Relaxed structures: FeCuIr4Se8

A uniaxial stress strained FeCuIr4Se8 along [001]. Positive strain is tensile. The atoms and the rest of the lattice relaxed, so that the only stress is the imposed one.

FeCuIr4Se8 (F-43m), spin-polarized, not the ground state, relaxed in PBE:
{"group": "F-43m", "cell": {"a": 10.454}, "sites": [["Cu", "4b", 0, 0, 0.5], ["Fe", "4d", 0.25, 0.25, 0.75], ["Ir", "16e", 0.1258, 0.1258, 0.1258], ["Se", "16e", 0.1151, 0.1151, 0.8849], ["Se", "16e", 0.1361, 0.1361, 0.3639]]}

FeCuIr4Se8 (F-43m), -0.5% uniaxial strain along [001], spin-polarized, not the ground state, relaxed in PBE:
{"group": "I-4m2", "cell": {"a": 7.403, "c": 10.401}, "sites": [["Cu", "2b", 0, 0, 0.5], ["Fe", "2c", 0, 0.5, 0.25], ["Ir", "8i", 0, 0.2516, 0.8743], ["Se", "8i", 0, 0.2294, 0.116], ["Se", "8i", 0, 0.2729, 0.6353]]}

FeCuIr4Se8 (F-43m), +0.5% uniaxial strain along [001], spin-polarized, not the ground state, relaxed in PBE:
{"group": "I-4m2", "cell": {"a": 7.381, "c": 10.506}, "sites": [["Cu", "2b", 0, 0, 0.5], ["Fe", "2d", 0, 0.5, 0.75], ["Ir", "8i", 0, 0.2515, 0.1258], ["Se", "8i", 0, 0.2308, 0.8858], ["Se", "8i", 0, 0.2717, 0.363]]}

FeCuIr4Se8 (F-43m), +1% uniaxial strain along [001], spin-polarized, not the ground state, relaxed in PBE:
{"group": "I-4m2", "cell": {"a": 7.369, "c": 10.558}, "sites": [["Cu", "2b", 0, 0, 0.5], ["Fe", "2d", 0, 0.5, 0.75], ["Ir", "8i", 0, 0.2515, 0.1259], ["Se", "8i", 0, 0.2315, 0.8867], ["Se", "8i", 0, 0.2711, 0.3622]]}

FeCuIr4Se8 (F-43m), +1% uniaxial strain along [001], other dimensions held, spin-polarized, not the ground state, relaxed in PBE:
{"group": "I-4m2", "cell": {"a": 7.392, "c": 10.558}, "sites": [["Cu", "2b", 0, 0, 0.5], ["Fe", "2d", 0, 0.5, 0.75], ["Ir", "8i", 0, 0.2516, 0.1259], ["Se", "8i", 0, 0.2306, 0.8865], ["Se", "8i", 0, 0.2718, 0.3624]]}
